Magnetic moments of FeCo3Cu3O8 (R-3m)

The starting structure is that of Cu6InO8 (R-3m), with the Cu on one of its sites replaced by Co, and In replaced by Fe.

VASP relaxed the atoms and the lattice in PBE+U, with PBE PAW potentials (O, Fe_pv, Co, Cu), a 520 eV cutoff, Gaussian smearing of 0.05 eV, U = 5.3 eV on Fe d, U = 3.32 eV on Co d and 4×4×4 k-points along the computed cell's own vectors. r2SCAN was run once at that geometry, with no U, from the same starting spins. The spins are collinear and spin–orbit coupling is left out, so no moment has an orbital part. An atom's moment is the part within a sphere round it, so the atoms' moments needn't add up to the cell's. In a test, such moments on V to Ni lay typically 0.2 to 0.4 μB from measured ordered moments. In a test, a search of spin orders like the one below ended with antiparallel spins for three in four known antiferromagnets, and with parallel ones for seven in eight ferromagnets.

Computing times, on virtual CPUs of a shared server
Method | k-points | Work | Runs | Total CPU time
PBE+U (VASP) | 4×4×4 | 1 cell of 15 atoms, relaxed | 16 | 6.5 h
r2SCAN (VASP) | 4×4×4 | 1 cell of 15 atoms, fixed geometry | 1 | 32 min
A total includes any relaxation, mostly from another method's geometry, and further runs for band edges, spin states, other properties or references, whose cells and meshes can differ.

The PBE+U formation energy is against the pure elements, each relaxed by the same method but with no U on Fe or Co. It includes the fitted corrections of Wang et al. (2021) that the Materials Project uses: −0.687 eV for each O, −2.256 eV for each Fe and −1.638 eV for each Co. In a test on known compounds, such values lay typically 0.05 eV per atom from measured enthalpies, and over 0.18 in one case of ten. It doesn't show whether the crystal is stable against other compounds.

The crystal is trigonal, R-3m (No. 166, hexagonal axes), with a = 6.545 Å, c = 15.813 Å. These and the sites are of the conventional cell, and the computed one has 15 atoms.

Element | Site | Position | Spin moment in PBE+U (μB) | Spin moment in r2SCAN (μB)
O | 18h | 0.3749, 0.1875, 0.0436 | 0.02 | 0.00
O | 6c | 0, 0, 0.1365 | 0.17 | 0.15
Fe | 3a | 0, 0, 0 | 4.30 | 4.10
Co | 9d | 0, 1/2, 1/2 | 2.60 | 2.33
Cu | 9e | 0, 1/2, 0 | −0.26 | −0.42

Net spin moment of the 15-atom cell: PBE+U gives 12.00 μB, r2SCAN gives 10.19 μB
Formation energy: PBE+U gives −1.100 eV/atom
Volume: PBE+U gives 13.04 Å³ per atom

In PBE+U the state given has parallel spins, and a gap at the computed k-points. Its spins started with sizes of 5 μB on Fe, 4 μB on Co and 1 μB on Cu. The crystal was first relaxed from a start with parallel spins, and two other patterns of signs were then tried at that geometry. The first state is the one given. The nearest other had antiparallel spins that don't cancel, with a net moment of 1.94 μB for this cell, and lay 126 meV per atom of Co or Fe above it. An order that wasn't tried may lie lower. The same was done from low starting moments on Co, which ended 18 meV per atom higher, with up to 1.2 μB on Co. The relaxation kept the symmetry of the atoms and their starting spins. Any distortions of under 0.02 Å were then averaged out. r2SCAN reached another spin state than PBE+U did.